Relaxed structures: HfZrPt12In2

Biaxial strain was applied to HfZrPt12In2 in the (110) plane. Positive strain is tensile. Indices refer to the conventional cell of the ordered crystal (I4/mmm). On the tetragonal axes of the simpler crystal in which Zr and Hf aren't told apart, (110) is of the type {100}. The atoms and the rest of the lattice relaxed, so that the only stress is the imposed one.

HfZrPt12In2 (I4/mmm), relaxed in r2SCAN+D3(BJ)-ATM:
{"group": "I4/mmm", "cell": {"a": 5.674, "c": 15.969}, "sites": [["Hf", "2b", 0, 0, 0.5], ["In", "4e", 0, 0, 0.2493], ["Pt", "4c", 0, 0.5, 0], ["Pt", "4d", 0, 0.5, 0.25], ["Pt", "16m", 0.2493, 0.2493, 0.3773], ["Zr", "2a", 0, 0, 0]]}

HfZrPt12In2 (I4/mmm), relaxed in HSE12s:
{"group": "I4/mmm", "cell": {"a": 5.674, "c": 15.897}, "sites": [["Hf", "2b", 0, 0, 0.5], ["In", "4e", 0, 0, 0.2493], ["Pt", "4c", 0, 0.5, 0], ["Pt", "4d", 0, 0.5, 0.25], ["Pt", "16m", 0.2495, 0.2495, 0.3772], ["Zr", "2a", 0, 0, 0]]}

HfZrPt12In2 (I4/mmm), +1.5% biaxial strain in the (110) plane, relaxed in r2SCAN:
{"group": "Fmmm", "cell": {"a": 7.899, "b": 8.164, "c": 16.237}, "sites": [["Hf", "4b", 0, 0, 0.5], ["In", "8i", 0, 0, 0.2492], ["Pt", "8e", 0.25, 0.25, 0], ["Pt", "8f", 0.25, 0.25, 0.25], ["Pt", "16m", 0, 0.2494, 0.3775], ["Pt", "16n", 0.2491, 0, 0.3777], ["Zr", "4a", 0, 0, 0]]}

HfZrPt12In2 (I4/mmm), +1.5% biaxial strain in the (110) plane, relaxed in PBEsol:
{"group": "Fmmm", "cell": {"a": 7.852, "b": 8.113, "c": 16.165}, "sites": [["Hf", "4b", 0, 0, 0.5], ["In", "8i", 0, 0, 0.2495], ["Pt", "8e", 0.25, 0.25, 0], ["Pt", "8f", 0.25, 0.25, 0.25], ["Pt", "16m", 0, 0.2496, 0.3777], ["Pt", "16n", 0.2494, 0, 0.3777], ["Zr", "4a", 0, 0, 0]]}

HfZrPt12In2 (I4/mmm), +1.5% biaxial strain in the (110) plane, relaxed in HSE06:
{"group": "Fmmm", "cell": {"a": 7.882, "b": 8.156, "c": 16.169}, "sites": [["Hf", "4b", 0, 0, 0.5], ["In", "8i", 0, 0, 0.2493], ["Pt", "8e", 0.25, 0.25, 0], ["Pt", "8f", 0.25, 0.25, 0.25], ["Pt", "16m", 0, 0.2496, 0.3774], ["Pt", "16n", 0.2494, 0, 0.3777], ["Zr", "4a", 0, 0, 0]]}

HfZrPt12In2 (I4/mmm), +1.5% biaxial strain in the (110) plane, relaxed in HSE12s:
{"group": "Fmmm", "cell": {"a": 7.871, "b": 8.146, "c": 16.132}, "sites": [["Hf", "4b", 0, 0, 0.5], ["In", "8i", 0, 0, 0.2493], ["Pt", "8e", 0.25, 0.25, 0], ["Pt", "8f", 0.25, 0.25, 0.25], ["Pt", "16m", 0, 0.2496, 0.3774], ["Pt", "16n", 0.2494, 0, 0.3777], ["Zr", "4a", 0, 0, 0]]}

HfZrPt12In2 (I4/mmm), +3% biaxial strain in the (110) plane, relaxed in r2SCAN:
{"group": "Fmmm", "cell": {"a": 7.754, "b": 8.285, "c": 16.477}, "sites": [["Hf", "4b", 0, 0, 0.5], ["In", "8i", 0, 0, 0.2492], ["Pt", "8e", 0.25, 0.25, 0], ["Pt", "8f", 0.25, 0.25, 0.25], ["Pt", "16m", 0, 0.2496, 0.3777], ["Pt", "16n", 0.2489, 0, 0.3782], ["Zr", "4a", 0, 0, 0]]}

HfZrPt12In2 (I4/mmm), +3% biaxial strain in the (110) plane, relaxed in PBEsol:
{"group": "Fmmm", "cell": {"a": 7.711, "b": 8.232, "c": 16.404}, "sites": [["Hf", "4b", 0, 0, 0.5], ["In", "8i", 0, 0, 0.2494], ["Pt", "8e", 0.25, 0.25, 0], ["Pt", "8f", 0.25, 0.25, 0.25], ["Pt", "16m", 0, 0.2498, 0.3778], ["Pt", "16n", 0.2492, 0, 0.378], ["Zr", "4a", 0, 0, 0]]}

HfZrPt12In2 (I4/mmm), +3% biaxial strain in the (110) plane, relaxed in HSE06:
{"group": "Fmmm", "cell": {"a": 7.734, "b": 8.276, "c": 16.408}, "sites": [["Hf", "4b", 0, 0, 0.5], ["In", "8i", 0, 0, 0.2494], ["Pt", "8e", 0.25, 0.25, 0], ["Pt", "8f", 0.25, 0.25, 0.25], ["Pt", "16m", 0, 0.2498, 0.3775], ["Pt", "16n", 0.2493, 0, 0.3783], ["Zr", "4a", 0, 0, 0]]}

HfZrPt12In2 (I4/mmm), +3% biaxial strain in the (110) plane, relaxed in HSE12s:
{"group": "Fmmm", "cell": {"a": 7.723, "b": 8.266, "c": 16.371}, "sites": [["Hf", "4b", 0, 0, 0.5], ["In", "8i", 0, 0, 0.2494], ["Pt", "8e", 0.25, 0.25, 0], ["Pt", "8f", 0.25, 0.25, 0.25], ["Pt", "16m", 0, 0.2498, 0.3775], ["Pt", "16n", 0.2493, 0, 0.3782], ["Zr", "4a", 0, 0, 0]]}

HfZrPt12In2 (I4/mmm), +4.5% biaxial strain in the (110) plane, relaxed in r2SCAN:
{"group": "Fmmm", "cell": {"a": 7.615, "b": 8.405, "c": 16.717}, "sites": [["Hf", "4b", 0, 0, 0.5], ["In", "8i", 0, 0, 0.2492], ["Pt", "8e", 0.25, 0.25, 0], ["Pt", "8f", 0.25, 0.25, 0.25], ["Pt", "16m", 0, 0.2499, 0.3777], ["Pt", "16n", 0.2486, 0, 0.3786], ["Zr", "4a", 0, 0, 0]]}

HfZrPt12In2 (I4/mmm), +4.5% biaxial strain in the (110) plane, relaxed in PBEsol:
{"group": "Fmmm", "cell": {"a": 7.569, "b": 8.352, "c": 16.643}, "sites": [["Hf", "4b", 0, 0, 0.5], ["In", "8i", 0, 0, 0.2493], ["Pt", "8e", 0.25, 0.25, 0], ["Pt", "8f", 0.25, 0.25, 0.25], ["Pt", "16m", 0, 0.25, 0.1221], ["Pt", "16n", 0.2489, 0, 0.3784], ["Zr", "4a", 0, 0, 0]]}

HfZrPt12In2 (I4/mmm), +4.5% biaxial strain in the (110) plane, relaxed in r2SCAN+D3(BJ)-ATM:
{"group": "Fmmm", "cell": {"a": 7.597, "b": 8.387, "c": 16.684}, "sites": [["Hf", "4b", 0, 0, 0.5], ["In", "8i", 0, 0, 0.2492], ["Pt", "8e", 0.25, 0.25, 0], ["Pt", "8f", 0.25, 0.25, 0.25], ["Pt", "16m", 0, 0.2499, 0.3777], ["Pt", "16n", 0.2487, 0, 0.3785], ["Zr", "4a", 0, 0, 0]]}

HfZrPt12In2 (I4/mmm), +4.5% biaxial strain in the (110) plane, relaxed in HSE06:
{"group": "Fmmm", "cell": {"a": 7.605, "b": 8.397, "c": 16.647}, "sites": [["Hf", "4b", 0, 0, 0.5], ["In", "8i", 0, 0, 0.2494], ["Pt", "8e", 0.25, 0.25, 0], ["Pt", "8f", 0.25, 0.25, 0.25], ["Pt", "16m", 0, 0.25, 0.1224], ["Pt", "16n", 0.2492, 0, 0.3787], ["Zr", "4a", 0, 0, 0]]}

HfZrPt12In2 (I4/mmm), +4.5% biaxial strain in the (110) plane, relaxed in HSE12s:
{"group": "Fmmm", "cell": {"a": 7.594, "b": 8.387, "c": 16.609}, "sites": [["Hf", "4b", 0, 0, 0.5], ["In", "8i", 0, 0, 0.2495], ["Pt", "8e", 0.25, 0.25, 0], ["Pt", "8f", 0.25, 0.25, 0.25], ["Pt", "16m", 0, 0.25, 0.1225], ["Pt", "16n", 0.2492, 0, 0.3787], ["Zr", "4a", 0, 0, 0]]}

HfZrPt12In2 (I4/mmm), +4.5% biaxial strain in the (110) plane, other dimensions held, relaxed in r2SCAN:
{"group": "Fmmm", "cell": {"a": 8.043, "b": 8.405, "c": 16.717}, "sites": [["Hf", "4b", 0, 0, 0.5], ["In", "8i", 0, 0, 0.2488], ["Pt", "8e", 0.25, 0.25, 0], ["Pt", "8f", 0.25, 0.25, 0.25], ["Pt", "16m", 0, 0.2492, 0.379], ["Pt", "16n", 0.2487, 0, 0.3797], ["Zr", "4a", 0, 0, 0]]}

HfZrPt12In2 (I4/mmm), +4.5% biaxial strain in the (110) plane, other dimensions held, relaxed in PBEsol:
{"group": "Fmmm", "cell": {"a": 7.993, "b": 8.352, "c": 16.643}, "sites": [["Hf", "4b", 0, 0, 0.5], ["In", "8i", 0, 0, 0.2492], ["Pt", "8e", 0.25, 0.25, 0], ["Pt", "8f", 0.25, 0.25, 0.25], ["Pt", "16m", 0, 0.2495, 0.3791], ["Pt", "16n", 0.2491, 0, 0.3794], ["Zr", "4a", 0, 0, 0]]}

HfZrPt12In2 (I4/mmm), +4.5% biaxial strain in the (110) plane, other dimensions held, relaxed in HSE06:
{"group": "Fmmm", "cell": {"a": 8.035, "b": 8.397, "c": 16.647}, "sites": [["Hf", "4b", 0, 0, 0.5], ["In", "8i", 0, 0, 0.2491], ["Pt", "8e", 0.25, 0.25, 0], ["Pt", "8f", 0.25, 0.25, 0.25], ["Pt", "16m", 0, 0.2496, 0.3789], ["Pt", "16n", 0.2492, 0, 0.3797], ["Zr", "4a", 0, 0, 0]]}

HfZrPt12In2 (I4/mmm), +4.5% biaxial strain in the (110) plane, other dimensions held, relaxed in HSE12s:
{"group": "Fmmm", "cell": {"a": 8.025, "b": 8.387, "c": 16.609}, "sites": [["Hf", "4b", 0, 0, 0.5], ["In", "8i", 0, 0, 0.2492], ["Pt", "8e", 0.25, 0.25, 0], ["Pt", "8f", 0.25, 0.25, 0.25], ["Pt", "16m", 0, 0.2497, 0.3789], ["Pt", "16n", 0.2492, 0, 0.3796], ["Zr", "4a", 0, 0, 0]]}
